Relaxed structures: Y2Ag2Sn

Films of Y2Ag2Sn with (100) faces were cut to different thicknesses. Each has the bulk's composition, and bare surfaces. Indices refer to the conventional cell of the ordered crystal (P4/mbm). The in-plane lattice was held at the bulk's, and all atoms relaxed.

Y2Ag2Sn (P4/mbm), relaxed in PBEsol:
{"group": "P4/mbm", "cell": {"a": 7.744, "c": 3.825}, "sites": [["Ag", "4h", 0.1257, 0.3743, 0.5], ["Sn", "2b", 0, 0, 0.5], ["Y", "4g", 0.172, 0.672, 0]]}

The (100) surface of Y2Ag2Sn (P4/mbm), 3.8 Å film, relaxed in r2SCAN:
5
Lattice="7.7978 0 0 0 3.9028 0 0 0 15.6305" pbc="T T F"
Ag 3.138 1.951 6.425
Y 5.555 0 7.097
Sn 0 1.951 7.815
Y 2.243 0 8.534
Ag 4.66 1.951 9.206

The (100) surface of Y2Ag2Sn (P4/mbm), 3.8 Å film, relaxed in PBEsol:
5
Lattice="7.7438 0 0 0 3.8246 0 0 0 15.6305" pbc="T T F"
Ag 3.041 1.912 6.491
Y 5.477 0 7.026
Sn 0 1.912 7.815
Y 2.266 0 8.605
Ag 4.703 1.912 9.14

The (100) surface of Y2Ag2Sn (P4/mbm), 7.6 Å film, relaxed in r2SCAN:
10
Lattice="7.7978 0 0 0 3.9028 0 0 0 19.4421" pbc="T T F"
Ag 2.943 1.951 6.613
Y 5.561 0 6.7
Sn 7.791 1.951 7.789
Ag 4.736 1.951 8.776
Y 2.364 0 8.959
Y 6.262 0 10.483
Ag 0.837 1.951 10.666
Sn 3.892 1.951 11.653
Y 1.662 0 12.742
Ag 6.842 1.951 12.829

The (100) surface of Y2Ag2Sn (P4/mbm), 7.6 Å film, relaxed in PBEsol:
10
Lattice="7.7438 0 0 0 3.8246 0 0 0 19.4421" pbc="T T F"
Y 5.475 0 6.701
Ag 2.896 1.912 6.668
Sn 0.002 1.912 7.783
Ag 4.73 1.912 8.789
Y 2.385 0 8.976
Y 6.257 0 10.466
Ag 0.858 1.912 10.653
Sn 3.874 1.912 11.659
Y 1.603 0 12.741
Ag 6.768 1.912 12.774

The (100) surface of Y2Ag2Sn (P4/mbm), 11.4 Å film, relaxed in r2SCAN:
15
Lattice="7.7978 0 0 0 3.9028 0 0 0 23.2536" pbc="T T F"
Y 5.774 0 6.642
Ag 3.078 1.951 6.583
Sn 0.203 1.951 7.736
Ag 4.876 1.951 8.694
Y 2.545 0 8.961
Y 6.447 0 10.312
Ag 1.003 1.951 10.642
Sn 3.899 1.951 11.627
Ag 6.795 1.951 12.612
Y 1.351 0 12.941
Y 5.253 0 14.293
Ag 2.922 1.951 14.56
Sn 7.594 1.951 15.518
Y 2.024 0 16.612
Ag 4.72 1.951 16.671

The (100) surface of Y2Ag2Sn (P4/mbm), 11.4 Å film, relaxed in PBEsol:
15
Lattice="7.7438 0 0 0 3.8246 0 0 0 23.2536" pbc="T T F"
Y 5.652 0 6.65
Ag 3.009 1.912 6.649
Sn 0.177 1.912 7.748
Ag 4.85 1.912 8.715
Y 2.537 0 8.982
Y 6.408 0 10.318
Ag 0.994 1.912 10.643
Sn 3.872 1.912 11.627
Ag 6.75 1.912 12.611
Y 1.336 0 12.936
Y 5.207 0 14.272
Ag 2.894 1.912 14.539
Sn 7.567 1.912 15.506
Y 2.092 0 16.604
Ag 4.735 1.912 16.605

The (100) surface of Y2Ag2Sn (P4/mbm), 15.2 Å film, relaxed in r2SCAN:
20
Lattice="7.7978 0 0 0 3.9028 0 0 0 27.0651" pbc="T T F"
Y 5.692 0 6.618
Ag 2.97 1.951 6.567
Sn 0.125 1.951 7.721
Ag 4.794 1.951 8.644
Y 2.474 0 8.959
Y 6.352 0 10.276
Ag 0.915 1.951 10.6
Sn 3.783 1.951 11.584
Ag 6.735 1.951 12.56
Y 1.25 0 12.925
Y 5.148 0 14.14
Ag 2.836 1.951 14.505
Sn 7.681 1.951 15.481
Ag 4.814 1.951 16.466
Y 2.454 0 16.789
Y 6.373 0 18.106
Ag 0.895 1.951 18.421
Sn 4.024 1.951 19.345
Y 1.793 0 20.447
Ag 6.869 1.951 20.498

The (100) surface of Y2Ag2Sn (P4/mbm), 15.2 Å film, relaxed in PBEsol:
20
Lattice="7.7438 0 0 0 3.8246 0 0 0 27.0651" pbc="T T F"
Y 5.579 0 6.636
Ag 2.92 1.912 6.639
Sn 0.111 1.912 7.741
Ag 4.78 1.912 8.68
Y 2.478 0 8.985
Y 6.327 0 10.291
Ag 0.921 1.912 10.61
Sn 3.774 1.912 11.599
Ag 6.702 1.912 12.563
Y 1.255 0 12.924
Y 5.127 0 14.141
Ag 2.831 1.912 14.502
Sn 7.646 1.912 15.466
Ag 4.793 1.912 16.455
Y 2.455 0 16.774
Y 6.35 0 18.08
Ag 0.908 1.912 18.385
Sn 3.983 1.912 19.325
Y 1.707 0 20.43
Ag 6.792 1.912 20.426
